Triclinic NaZnCdAlSe3S from first principles

This crystal was modelled from NaCd2GaS4 (I-42m) by replacing 75% of the S by Se in an ordered pattern, then replacing Ga by Al, then replacing 50% of the Cd by Zn in an ordered pattern.

How was it computed?
We optimised the atoms and lattice with plane-wave r2SCAN in our DFT code. For comparison we relaxed it with the hybrid HSE06 (our DFT code) and PBEsol (our DFT code).

Computing times, on virtual CPUs of a shared AMD EPYC server
Method | k-points | One run
r2SCAN (our DFT code) | 5×5×6 | 3.3 min on 1 CPU
PBEsol (our DFT code) | 5×5×6 | 94 s on 1 CPU
r2SCAN+D4 (our DFT code) | 5×5×6 | 99 s on 1 CPU
r2SCAN0 (our DFT code) | 3×3×3 | 3.4 min on 1 CPU
HSE06 (our DFT code) | 3×3×3 | 2.2 min on 1 CPU
One run is the wall time to compute the 8-atom cell from scratch, at fixed geometry with those k-points, plus any analysis of its bands, orbitals and charges, which differs between methods. Semilocal runs correct the energies, forces and stresses of r2SCAN0 (our DFT code) and HSE06 (our DFT code) for a coarse k-mesh, and a single run's time leaves them out.

The formation energy's elemental references include the S8 molecule. The HSE06 k-mesh is coarse, which can put its gap about 0.05 eV off.

Where are the atoms?
The crystal is triclinic (P1). Its primitive cell in extended XYZ format, in Å:
8
Lattice="-3.0628 2.9841 5.352 3.0103 -3.0763 5.3746 3.1048 3.1184 -5.4043" pbc="T T T"
Na 2.957 2.958 5.44
Se 1.467 -1.29 4
Se 1.801 1.612 1.28
Se 1.649 4.391 -1.408
S 1.224 1.36 6.712
Al 0.012 0 5.38
Zn 3.088 -0.032 2.616
Cd -0.015 3.06 2.632

What is known of its stability?
At 0 K, r2SCAN finds no imaginary vibration at the zone centre. Its r2SCAN energy of mixing from NaCd2AlSe3S and NaZn2AlSe3S in the Cm structure is −4 meV/atom.

What does the calculation predict?
Method | Band gap (eV) | Formation energy (eV/atom) | Volume per atom (Å³) | Mean static permittivity
r2SCAN | 2.13 | −1.029 | 25.01 | 8.4
HSE06 | 2.62 | −1.007 | 25.26 | n/a
PBEsol | 1.54 | −0.823 | 24.66 | 9.1

In r2SCAN the gap is direct; the valence edge is mainly Se p. r2SCAN0 typically makes a semiconductor's gap 0.7 eV too wide. The hybrid r2SCAN0 in our DFT code disagrees on the band gap, giving 3.65 eV. mBEEF in the program VASP has no result, as its relaxation didn't settle in 14 steps.